Relaxed structures: Sc2GeSiO7

In Sc2GeSiO7, every Si atom was replaced by Sn or Hf. Each began in the structure of Sc2GeSiO7, and the atoms and the lattice relaxed within its symmetry.

Sc2GeSiO7 (Cm), relaxed in PBEsol (GPAW):
{"group": "Cm", "cell": {"a": 6.412, "b": 8.649, "c": 4.85, "beta": 102.04}, "sites": [["Ge", "2a", 0.2499, 0.5, 0.5976], ["O", "2a", 0.0166, 0, 0.5457], ["O", "2a", 0.1068, 0.5, 0.2431], ["O", "2a", 0.4239, 0, 0.6958], ["O", "4b", 0.2309, 0.1562, 0.2121], ["O", "4b", 0.2567, 0.3255, 0.7921], ["Sc", "4b", 0.0009, 0.3078, 0.0003], ["Si", "2a", 0.2258, 0, 0.4089]]}

Sc2GeSiO7 (Cm), relaxed in LDA (VASP):
{"group": "Cm", "cell": {"a": 6.404, "b": 8.53, "c": 4.793, "beta": 102.12}, "sites": [["Ge", "2a", 0.2557, 0.5, 0.5957], ["O", "2a", 0.0139, 0, 0.5332], ["O", "2a", 0.1034, 0.5, 0.2488], ["O", "2a", 0.4185, 0, 0.7022], ["O", "4b", 0.2331, 0.1571, 0.213], ["O", "4b", 0.2569, 0.3272, 0.7918], ["Sc", "4b", 0.0003, 0.3078, 0.0003], ["Si", "2a", 0.2278, 0, 0.4099]]}

Sc2GeSiO7 (Cm), relaxed in vdW-DF-cx (SIESTA):
{"group": "Cm", "cell": {"a": 6.489, "b": 8.614, "c": 4.826, "beta": 101.9}, "sites": [["Ge", "2a", 0.2525, 0.5, 0.5939], ["O", "2a", 0.0208, 0, 0.5553], ["O", "2a", 0.1086, 0.5, 0.2387], ["O", "2a", 0.4219, 0, 0.701], ["O", "4b", 0.2328, 0.1572, 0.2143], ["O", "4b", 0.2527, 0.3231, 0.7864], ["Sc", "4b", 0.4992, 0.1942, 0.9988], ["Si", "2a", 0.2269, 0, 0.4122]]}

Sc2GeSnO7 (Cm), relaxed in PBEsol (GPAW):
{"group": "Cm", "cell": {"a": 6.551, "b": 8.83, "c": 5.168, "beta": 101.7}, "sites": [["Ge", "2a", 0.2706, 0.5, 0.5977], ["O", "2a", 0.0629, 0.5, 0.3047], ["O", "2a", 0.41, 0, 0.782], ["O", "2a", 0.4707, 0.5, 0.4225], ["O", "4b", 0.2439, 0.1865, 0.1964], ["O", "4b", 0.2697, 0.3335, 0.7906], ["Sc", "4b", 0.4975, 0.1937, 0.0048], ["Sn", "2a", 0.2636, 0, 0.4095]]}

Sc2GeSnO7 (Cm), relaxed in LDA (VASP):
{"group": "Cm", "cell": {"a": 6.513, "b": 8.713, "c": 5.118, "beta": 101.36}, "sites": [["Ge", "2a", 0.2691, 0.5, 0.5944], ["O", "2a", 0.0634, 0.5, 0.3038], ["O", "2a", 0.41, 0, 0.784], ["O", "2a", 0.4699, 0.5, 0.4236], ["O", "4b", 0.2455, 0.1887, 0.199], ["O", "4b", 0.2686, 0.3338, 0.7883], ["Sc", "4b", 0.4979, 0.1947, 0.0042], ["Sn", "2a", 0.2635, 0, 0.4113]]}

Sc2GeSnO7 (Cm), relaxed in vdW-DF-cx (SIESTA):
{"group": "Cm", "cell": {"a": 6.63, "b": 8.772, "c": 5.161, "beta": 100.77}, "sites": [["Ge", "2a", 0.2723, 0.5, 0.5892], ["O", "2a", 0.0618, 0.5, 0.3027], ["O", "2a", 0.4059, 0, 0.7953], ["O", "2a", 0.461, 0.5, 0.391], ["O", "4b", 0.2492, 0.1927, 0.206], ["O", "4b", 0.2698, 0.3317, 0.7854], ["Sc", "4b", 0.4989, 0.1971, 0.0098], ["Sn", "2a", 0.2632, 0, 0.4193]]}

Sc2GeHfO7 (Cm), relaxed in PBEsol (GPAW):
{"group": "Cm", "cell": {"a": 6.571, "b": 8.776, "c": 5.238, "beta": 101.28}, "sites": [["Ge", "2a", 0.2553, 0.5, 0.6016], ["Hf", "2a", 0.2596, 0, 0.407], ["O", "2a", 0.0684, 0.5, 0.2957], ["O", "2a", 0.4298, 0, 0.7703], ["O", "2a", 0.4862, 0.5, 0.4835], ["O", "4b", 0.2382, 0.1831, 0.1862], ["O", "4b", 0.2638, 0.3285, 0.7856], ["Sc", "4b", 0.4983, 0.1921, 0.9992]]}

Sc2GeHfO7 (Cm), relaxed in LDA (VASP):
{"group": "Cm", "cell": {"a": 6.53, "b": 8.629, "c": 5.176, "beta": 101.02}, "sites": [["Ge", "2a", 0.2565, 0.5, 0.5971], ["Hf", "2a", 0.2602, 0, 0.4099], ["O", "2a", 0.0678, 0.5, 0.2959], ["O", "2a", 0.427, 0, 0.7719], ["O", "2a", 0.4852, 0.5, 0.4786], ["O", "4b", 0.2402, 0.1844, 0.1902], ["O", "4b", 0.2631, 0.3288, 0.7831], ["Sc", "4b", 0.4983, 0.1931, 0]]}

Sc2GeHfO7 (Cm), relaxed in vdW-DF-cx (SIESTA):
{"group": "Cm", "cell": {"a": 6.643, "b": 8.704, "c": 5.23, "beta": 101.04}, "sites": [["Ge", "2a", 0.2583, 0.5, 0.5957], ["Hf", "2a", 0.2605, 0, 0.4122], ["O", "2a", 0.0661, 0.5, 0.2939], ["O", "2a", 0.4242, 0, 0.7756], ["O", "2a", 0.4836, 0.5, 0.468], ["O", "4b", 0.242, 0.1852, 0.1928], ["O", "4b", 0.2625, 0.3267, 0.7821], ["Sc", "4b", 0.4992, 0.1939, 0.0024]]}
